Computed properties of Zr4Ag (C2/m)

The starting structure is a calculated one from the Alexandria database (agm003193190).

Method
The geometry is from r2SCAN (VASP, 520 eV cutoff) under symmetry constraints. Values from PBEsol (Quantum ESPRESSO) and the machine-learned potential PET-OMAD-S follow a separate relaxation.

Computing times, on virtual CPUs of a shared Intel Xeon server
Method | k-points | One run
r2SCAN (VASP) | 13×13×13 | not given
r2SCAN (GPAW) | 13×13×13 | 28 min on 8 CPUs
PBEsol (Quantum ESPRESSO) | 13×13×13 | not given
OFR2 (VASP) | 13×13×13 | not given
PET-OMAD-S | n/a | under 1 s on 1 CPU
One run is the wall time to compute the 5-atom cell from scratch, at fixed geometry with those k-points, plus any analysis of its bands, orbitals and charges, which differs between methods.

A machine-learned potential finds that this structure, once disturbed, distorts and gains at least 20 meV per atom. The density of states is a broadened average over interpolated bands, and can be 20% or more from the value at the Fermi level itself.

Structure
The crystal is monoclinic (C2/m). Its primitive cell in POSCAR format:
Zr4Ag
1.0
0 -3.2643 0
-5.5457 1.6321 0.0161
-0.6354 1.6321 -6.0741
Zr Ag
4 1
Direct
0.7835 0.3697 0.1973
0.2165 0.6303 0.8027
0.5848 0.7854 0.3841
0.4152 0.2146 0.6159
0 0 0

Properties
Property | Method and value
Formation energy (eV/atom) | r2SCAN gives 0.002, PBEsol gives −0.031, PET-OMAD-S gives −0.029
Volume per atom (Å³) | r2SCAN gives 22.00, PBEsol gives 21.12, PET-OMAD-S gives 21.12
Bulk modulus (GPa) | PET-OMAD-S gives 94
Density of states at E_F (states/eV per atom) | r2SCAN gives 1.05, PBEsol gives 1.07

It has no band gap in r2SCAN, and the states at the Fermi level are mainly Zr d. The force field EAM has no result, as it relaxes the crystal to another structure.

Stability
At 0 K, PET-OMAD-S finds a vibration that is very soft or unstable.